Relaxed structures: Zr2InC

The amount of Mg in strained Zr2InC was varied, by putting it in place of one In atom in cells of 32 and 16 atoms. In each cell the atoms and the lattice normal to the strained plane relaxed.

Zr2InC (P63/mmc), under -3% of biaxial strain in the (0001) plane (on the ordered crystal's own axes), relaxed in PBEsol (Quantum ESPRESSO):
{"group": "P6_3/mmc", "cell": {"a": 3.225, "c": 15.193}, "sites": [["C", "2a", 0, 0, 0], ["In", "2d", "1/3", "2/3", 0.75], ["Zr", "4f", "1/3", "2/3", 0.0828]]}

Mg substituting for In in Zr2InC (P63/mmc), under -3% of biaxial strain in the (0001) plane (on the ordered crystal's own axes), 12.5% Mg, relaxed in PBEsol (Quantum ESPRESSO):
{"group": "P-6m2", "cell": {"a": 6.449, "c": 15.278}, "sites": [["C", "2i", "2/3", "1/3", 0.2511], ["C", "6n", 0.1669, 0.3337, 0.2512], ["In", "1d", "1/3", "2/3", 0.5], ["In", "3j", 0.5006, 0.0011, 0], ["In", "3k", 0.3334, 0.1667, 0.5], ["Mg", "1a", 0, 0, 0], ["Zr", "2g", 0, 0, 0.3336], ["Zr", "2h", "1/3", "2/3", 0.168], ["Zr", "6n", 0.0005, 0.5002, 0.3335], ["Zr", "6n", 0.3332, 0.1666, 0.1691]]}

Mg substituting for In in Zr2InC (P63/mmc), under -3% of biaxial strain in the (0001) plane (on the ordered crystal's own axes), 25% Mg, relaxed in PBEsol (Quantum ESPRESSO):
16
Lattice="1.6123 -2.7927 0 1.6123 2.7927 0 0 0 30.7858" pbc="T T T"
Zr 1.612 0.931 1.116
Mg 1.612 -0.931 3.848
Zr 1.612 0.931 6.58
C 0 0 7.845
Zr 1.612 -0.931 9.099
In 1.612 0.931 11.642
Zr 1.612 -0.931 14.183
C 0 0 15.442
Zr 1.612 0.931 16.699
In 1.612 -0.931 19.241
Zr 1.612 0.931 21.783
C 0 0 23.041
Zr 1.612 -0.931 24.299
In 1.612 0.931 26.84
Zr 1.612 -0.931 29.383
C 0 0 30.637
